Relaxed structures: CaTi2O4

In CaTi2O4, one Ti atom in 12 was replaced by Ni or Mo. All runs used one cell of 42 atoms, in which the atoms and the lattice relaxed.

Ni substituting for Ti in CaTi2O4 (Cmcm), 1 in 12, spin-polarized, relaxed in r2SCAN:
42
Lattice="4.6227 4.8532 -0.0213 -4.6227 4.8532 -0.0213 0 -0.0441 10.0091" pbc="T T T"
O -4.593 4.849 -0.007
O -1.571 4.849 -0.007
O 1.541 4.905 0.014
Ti -0.005 3.663 0.626
Ti 3.087 3.663 0.626
Ni -3.082 3.502 0.679
O -1.472 2.237 1.049
O 1.541 2.272 1.039
O -0.069 7.091 1.028
Ca -1.559 5.974 2.439
Ca 1.541 6.066 2.43
Ca 0.018 1.121 2.46
O 0.019 4.269 2.47
O 3.063 4.269 2.47
O -3.082 4.256 2.574
O -1.53 2.24 3.927
O 1.541 2.236 3.923
O -0.011 7.094 3.906
Ti 0.008 3.618 4.347
Ti 3.074 3.618 4.347
Ti -3.082 3.651 4.335
O -1.533 4.822 5
O 1.541 4.818 5.01
O 4.615 4.822 5
Ti -3.082 6.028 5.606
Ti 0.003 6.046 5.609
Ti 3.078 6.046 5.609
O -1.54 7.414 6.034
O 1.541 7.408 6.031
O -0.001 2.561 6.055
Ca -1.557 3.643 7.53
Ca 1.541 3.676 7.468
O -3.082 5.408 7.484
O -0.018 5.408 7.488
O 3.1 5.408 7.488
Ca 0.016 8.496 7.509
O 0.019 2.59 8.923
O 1.541 7.349 8.881
O -1.56 7.443 8.902
Ti -0.019 6.039 9.334
Ti 3.101 6.039 9.334
Ti -3.082 6.065 9.313

Ni substituting for Ti in CaTi2O4 (Cmcm), 1 in 12, spin-polarized, relaxed in PBEsol (doubtful):
42
Lattice="4.5374 4.8518 -0.0293 -4.5374 4.8518 -0.0293 0 -0.0605 10.0004" pbc="T T T"
O 1.512 4.87 -0.021
Ti -0.022 3.619 0.621
Ti 3.047 3.619 0.621
Ni -3.025 3.374 0.809
O 1.512 2.236 1.048
O -0.146 7.067 1.042
O -1.367 2.215 1.071
Ca 1.512 6.031 2.421
Ca 0.025 1.089 2.481
O 0.019 4.233 2.464
O 3.006 4.233 2.464
Ca -1.537 5.941 2.452
O -3.025 4.222 2.571
O -1.508 2.229 3.916
O 1.512 2.231 3.908
O -0.005 7.081 3.887
Ti -3.025 3.615 4.32
Ti 0.009 3.616 4.325
Ti 3.016 3.616 4.325
O -0.005 -0.025 5.009
O -1.507 4.826 4.98
O 1.512 4.82 4.984
Ti -3.025 6.037 5.607
Ti 0.001 6.042 5.615
Ti 3.024 6.042 5.615
O -1.511 7.42 6.025
O 1.512 7.412 6.038
O -0.001 2.569 6.054
Ca -1.514 3.683 7.525
Ca 1.512 3.66 7.468
O -3.025 5.443 7.458
O 0.01 5.438 7.461
O 3.015 5.438 7.461
Ca 0.001 8.535 7.496
O 0.034 2.543 8.898
O -1.547 7.394 8.868
O 1.512 7.415 8.859
Ti -3.025 5.973 9.316
Ti 0.059 6.072 9.312
Ti 2.966 6.072 9.312
O -0.036 -0.014 9.892
O -1.476 4.838 9.862

Mo substituting for Ti in CaTi2O4 (Cmcm), 1 in 12, spin-polarized, relaxed in r2SCAN:
42
Lattice="4.6086 4.8826 0.0057 -4.6086 4.8826 0.0057 0 0.0119 10.0724" pbc="T T T"
Mo -3.072 3.751 0.596
Ti 0.066 3.634 0.655
Ti 3.007 3.634 0.655
O -1.535 2.295 1.051
O 1.536 2.251 1.114
O -0.001 7.178 1.057
Ca -0.014 1.15 2.508
Ca -1.522 6.033 2.514
Ca 1.536 6.111 2.513
O -3.072 4.328 2.615
O 0.029 4.291 2.552
O 3.044 4.291 2.552
O 1.536 2.239 3.969
O -1.522 2.28 3.962
O -0.014 7.163 3.967
Ti -3.072 3.71 4.392
Ti 0.052 3.66 4.369
Ti 3.021 3.66 4.369
O -1.491 4.851 5.112
O 1.536 4.88 5.117
O 4.564 4.851 5.112
Ti -3.072 6.089 5.725
Ti 0.014 6.152 5.692
Ti 3.059 6.152 5.692
O 0.001 2.604 6.104
O -1.537 7.487 6.109
O 1.536 7.512 6.098
Ca -1.516 3.751 7.534
O -3.072 5.469 7.544
Ca -0.02 8.634 7.54
Ca 1.536 3.654 7.575
O 0.033 5.477 7.567
O 3.04 5.477 7.567
O 1.536 7.522 8.885
O -0.012 2.578 9.004
O -1.524 7.461 9.01
Ti 0.079 6.153 9.385
Ti 2.993 6.153 9.385
Ti -3.072 5.992 9.5
O -1.393 4.931 10.069
O 1.536 4.917 10.065
O 4.465 4.931 10.069

Mo substituting for Ti in CaTi2O4 (Cmcm), 1 in 12, spin-polarized, relaxed in PBEsol:
42
Lattice="4.5635 4.8414 0.0037 -4.5635 4.8414 0.0037 0 0.0076 10.0228" pbc="T T T"
O 1.521 4.852 0.008
Mo -3.042 3.716 0.595
Ti 0.046 3.62 0.66
Ti 2.996 3.62 0.66
O 1.521 2.238 1.104
O -1.51 2.278 1.069
O -0.011 7.119 1.073
Ca -0.002 1.142 2.504
O 0.018 4.245 2.507
O 3.025 4.245 2.507
Ca -1.519 5.983 2.508
Ca 1.521 6.044 2.514
O -3.042 4.255 2.577
O 1.521 2.25 3.947
O -1.512 2.258 3.943
O -0.009 7.099 3.947
Ti 0.008 3.638 4.37
Ti 3.035 3.638 4.37
Ti -3.042 3.654 4.36
O -1.516 4.841 5.041
O 1.521 4.844 5.009
O 4.558 4.841 5.041
Ti 0.011 6.046 5.663
Ti 3.031 6.046 5.663
Ti -3.042 6.054 5.682
O 0.003 2.584 6.092
O -1.524 7.425 6.096
O 1.521 7.429 6.077
Ca 1.521 3.634 7.543
Ca -1.512 3.71 7.507
O -3.042 5.437 7.52
O 0.027 5.44 7.512
O 3.015 5.44 7.512
Ca -0.009 8.551 7.51
O 1.521 7.441 8.851
O -0.009 2.572 8.974
O -1.512 7.414 8.978
Ti -3.042 5.944 9.448
Ti 0.062 6.081 9.357
Ti 2.98 6.081 9.357
O -1.41 4.879 9.994
O 4.453 4.879 9.994
